Relaxed structures: WPd2NiGe2

Hydrostatic pressure was applied to WPd2NiGe2. The atoms and the lattice relaxed at each pressure.

WPd2NiGe2 (P-4m2), at 3 GPa, relaxed in r2SCAN (VASP):
{"group": "P-4m2", "cell": {"a": 3.614, "c": 6.733}, "sites": [["Ge", "2g", 0, 0.5, 0.736], ["Ni", "1b", 0.5, 0.5, 0], ["Pd", "2g", 0, 0.5, 0.3726], ["W", "1a", 0, 0, 0]]}

WPd2NiGe2 (P-4m2), at 3 GPa, relaxed in PBEsol (VASP):
{"group": "P-4m2", "cell": {"a": 3.585, "c": 6.725}, "sites": [["Ge", "2g", 0, 0.5, 0.7338], ["Ni", "1b", 0.5, 0.5, 0], ["Pd", "2g", 0, 0.5, 0.3716], ["W", "1a", 0, 0, 0]]}

WPd2NiGe2 (P-4m2), at 6 GPa, relaxed in r2SCAN (VASP):
{"group": "P-4m2", "cell": {"a": 3.593, "c": 6.71}, "sites": [["Ge", "2g", 0, 0.5, 0.7353], ["Ni", "1b", 0.5, 0.5, 0], ["Pd", "2g", 0, 0.5, 0.3723], ["W", "1a", 0, 0, 0]]}

WPd2NiGe2 (P-4m2), at 6 GPa, relaxed in PBEsol (VASP):
{"group": "P-4m2", "cell": {"a": 3.566, "c": 6.701}, "sites": [["Ge", "2g", 0, 0.5, 0.7333], ["Ni", "1b", 0.5, 0.5, 0], ["Pd", "2g", 0, 0.5, 0.3715], ["W", "1a", 0, 0, 0]]}

WPd2NiGe2 (P-4m2), at 12 GPa, relaxed in r2SCAN (VASP):
{"group": "P-4m2", "cell": {"a": 3.556, "c": 6.666}, "sites": [["Ge", "2g", 0, 0.5, 0.7342], ["Ni", "1b", 0.5, 0.5, 0], ["Pd", "2g", 0, 0.5, 0.3719], ["W", "1a", 0, 0, 0]]}

WPd2NiGe2 (P-4m2), at 12 GPa, relaxed in PBEsol (VASP):
{"group": "P-4m2", "cell": {"a": 3.531, "c": 6.656}, "sites": [["Ge", "2g", 0, 0.5, 0.7325], ["Ni", "1b", 0.5, 0.5, 0], ["Pd", "2g", 0, 0.5, 0.3713], ["W", "1a", 0, 0, 0]]}
